Monoclinic MoSn2S5Se from first principles

The starting structure is that of SnS2 (P-3m1), with 1/6 of the S replaced by Se and 1/3 of the Sn replaced by Mo in one ordered arrangement.

r2SCAN+rVV10: meta-GGA DFT (VASP), gave the structure
HSE06: hybrid DFT (VASP), at the r2SCAN+rVV10 geometry
rev-vdW-DF2: plane-wave DFT (VASP), relaxed for itself

Computing times, on virtual CPUs of a shared Intel Xeon server
Method | k-points | One run
r2SCAN+rVV10 (VASP) | 10×10×4 | 3.8 min on 8 CPUs
rev-vdW-DF2 (VASP) | 10×10×4 | 2.6 min on 4 CPUs
TM (VASP) | 10×10×4 | 5.2 min on 4 CPUs
r2SCANh (VASP) | 5×5×2 | 8.9 min on 16 CPUs
HSE06 (VASP) | 5×5×2 | 11 min on 16 CPUs
One run is the wall time to compute the 9-atom cell from scratch, at fixed geometry with those k-points, plus any analysis of its bands, orbitals and charges, which differs between methods.

A machine-learned potential finds that this structure, once disturbed, distorts and gains at least 21 meV per atom. The formation energy's elemental references include the S8 molecule.

Monoclinic, Cm (No. 8), with a = 13.176 Å, b = 3.555 Å, c = 8.870 Å, β = 103.2°
S 2a (0.2004, 0, 0.123), 2a (0.8034, 0, 0.863), 2a (0.4776, 0, 0.194), 2a (0.5099, 0, 0.796), 2a (0.1492, 0, 0.525)
Se 2a (0.8700, 0, 0.503)
Mo 2a (0.3104, 0, 0.682)
Sn 2a (0.0026, 0, 0.998), 2a (0.6767, 0, 0.316)

Mo has 4 S at 2.26 to 2.59 and 2 Se at 2.62 Å.

Band gap (eV): r2SCAN+rVV10 gives 0.03, HSE06 gives 0.36, rev-vdW-DF2 gives 0.00
Formation energy (eV/atom): r2SCAN+rVV10 gives −0.536, rev-vdW-DF2 gives −0.492
Volume per atom (Å³): r2SCAN+rVV10 gives 22.47, rev-vdW-DF2 gives 22.33

The r2SCAN+rVV10 gap is so narrow that the bands may be crossed or inverted.